Relaxed structures: InAlN2

One point defect at a time was put into InAlN2: In-on-Al antisite; In vacancy; Al interstitial. The perfect cell has 36 atoms. Its lattice was held, and the atoms relaxed.

A neutral In-on-Al antisite in InAlN2 (P3m1), 36-atom cell, relaxed in PBEsol (VASP):
{"group": "R3m", "cell": {"a": 9.922, "c": 16.346}, "sites": [["Al", "3a", 0, 0, 0.1127], ["Al", "3a", 0, 0, 0.4454], ["Al", "18c", 0.0035, 0.3346, 0.1122], ["In", "3a", 0, 0, 0.7786], ["In", "9b", 0.2199, 0.4397, 0.6158], ["In", "9b", 0.2209, 0.4418, 0.2768], ["In", "9b", 0.222, 0.444, 0.9459], ["N", "3a", 0, 0, 0.227], ["N", "3a", 0, 0, 0.5603], ["N", "3a", 0, 0, 0.9066], ["N", "9b", 0.2113, 0.4227, 0.4082], ["N", "9b", 0.2216, 0.4431, 0.7478], ["N", "9b", 0.222, 0.111, 0.4124], ["N", "18c", 0.0005, 0.3319, 0.8926]]}

A neutral In vacancy in InAlN2 (P3m1), 36-atom cell, spin-polarized, relaxed in PBEsol (VASP):
{"group": "R3m", "cell": {"a": 9.922, "c": 16.346}, "sites": [["Al", "9b", 0.1085, 0.5542, 0.0024], ["Al", "9b", 0.1091, 0.2182, 0], ["Al", "9b", 0.1108, 0.5554, 0.3336], ["In", "3a", 0, 0, 0.5006], ["In", "3a", 0, 0, 0.8325], ["In", "18c", 0.0079, 0.3394, 0.8352], ["N", "3a", 0, 0, 0.3153], ["N", "3a", 0, 0, 0.634], ["N", "3a", 0, 0, 0.9648], ["N", "9b", 0.107, 0.5535, 0.1178], ["N", "9b", 0.109, 0.218, 0.1136], ["N", "9b", 0.1111, 0.2222, 0.781], ["N", "18c", 0.0002, 0.3332, 0.968]]}

A neutral Al interstitial in InAlN2 (P3m1), 36-atom cell, relaxed in PBEsol (VASP):
37
Lattice="0 5.7283 5.4488 -4.9609 2.8641 -5.4488 -4.9609 -2.8641 5.4488" pbc="T T T"
In -4.984 2.869 -2.859
N -4.984 2.869 -0.641
Al -4.984 0.764 -0.242
Al -6.808 3.922 -0.242
Al -3.161 3.922 -0.241
Al -8.306 0.951 -0.083
Al -1.662 0.951 -0.084
Al -4.984 6.706 -0.084
Al -4.984 2.869 1.281
N -4.984 1.009 1.57
N -6.595 3.8 1.57
N -3.373 3.799 1.57
N -8.274 0.97 1.793
N -1.694 0.97 1.792
N -4.984 6.669 1.792
In -6.566 0.124 2.673
In -3.402 0.125 2.674
In -8.152 2.872 2.673
In -1.816 2.872 2.673
In -6.57 5.612 2.674
In -3.398 5.612 2.673
In -4.984 2.869 3.652
N -6.561 0.012 4.848
N -3.407 0.011 4.849
N -8.247 2.933 4.848
N -1.72 2.933 4.848
N -6.671 5.664 4.849
N -3.297 5.664 4.848
Al -4.984 0.868 5.641
Al -6.718 3.87 5.641
Al -3.25 3.87 5.641
N -4.984 2.87 5.67
N -4.984 0.842 7.492
N -6.74 3.883 7.492
N -3.228 3.883 7.492
In -4.984 2.869 8.1
N -4.984 2.869 10.317
